Sc5Co4In (P4/mmm)

This crystal was built from Sc5Co4Sn (P4/mmm) by replacing Sn by In.

PBEsol: plane-wave DFT (VASP), gave the structure
HSE06: hybrid DFT (our DFT code), relaxed for itself

Computing times, on virtual CPUs of a shared AMD EPYC server
Method | k-points | One run
PBEsol (VASP) | 10×10×2 | not given
r2SCAN (our DFT code) | 10×10×2 | 76 s on 1 CPU
HSE06 (our DFT code) | 10×10×2 | 2.7 min on 12 CPUs
HSE03 (our DFT code) | 10×10×2 | 59 s on 12 CPUs
PBEsol+DMFT (w2dynamics) | 12×12×2 | not given
One run is the wall time to compute the 10-atom cell from scratch, at fixed geometry with those k-points, plus any analysis of its bands, orbitals and charges, which differs between methods. DMFT's k-points and times are for primitive cells, which can have fewer atoms, and one run covers its bands and all the iterations of its loop.

The anisotropy is the energy with the spins across an axis, as a mean over such directions, less that with them along it. Here that axis is the crystal's main axis of symmetry. It is the spin-orbit part alone, with no dipolar or shape energy, for a perfectly ordered crystal at 0 K, from the magnetic force theorem on a finer k-mesh than the one listed (in the first method, 21×21×4). In tests on 17 metals, PBEsol gave the measured sign for 16, but came within a factor of two for only 10. HSE06 tends to make a metal's bands too wide and its moments too large, so a GGA is often nearer to measurement. The spins were started parallel, and another order may lie lower.

The crystal is tetragonal (P4/mmm). Its primitive cell in JSON:
{"lattice_angstrom": [[3.1018, 0.0, 0.0], [0.0, 3.1018, 0.0], [0.0, 0.0, 16.6397]], "species": ["Sc", "Sc", "Sc", "Sc", "Sc", "Co", "Co", "Co", "Co", "In"], "fractional": [[0.0, 0.0, 0.0], [0.0, 0.0, 0.184], [0.0, 0.0, 0.816], [0.0, 0.0, 0.368], [0.0, 0.0, 0.632], [0.5, 0.5, 0.0922], [0.5, 0.5, 0.9078], [0.5, 0.5, 0.2793], [0.5, 0.5, 0.7207], [0.5, 0.5, 0.5]]}

Property | Method and value
Formation energy (eV/atom) | PBEsol gives −0.392
Spin moment per atom (μB) | PBEsol gives 0.12, HSE06 gives 0.19
Volume per atom (Å³) | PBEsol gives 16.01
Magnetocrystalline anisotropy (positive for an easy axis), in meV/atom | PBEsol gives −0.004

It has no band gap in PBEsol, and the states at the Fermi level are mainly Co d and Sc d. It has none in HSE06 or HSE03 either. Dynamical mean-field theory (PBEsol+DMFT in w2dynamics; U = 7.3 eV and J = 0.88 eV on Co d) describes the paramagnet at 600 K. Such results depend on U and J. The paramagnet is a Fermi liquid. It has a mass enhancement of 1.4 and no large unscreened d moment.

At 0 K, PBEsol in our DFT code finds no imaginary vibration at the zone centre.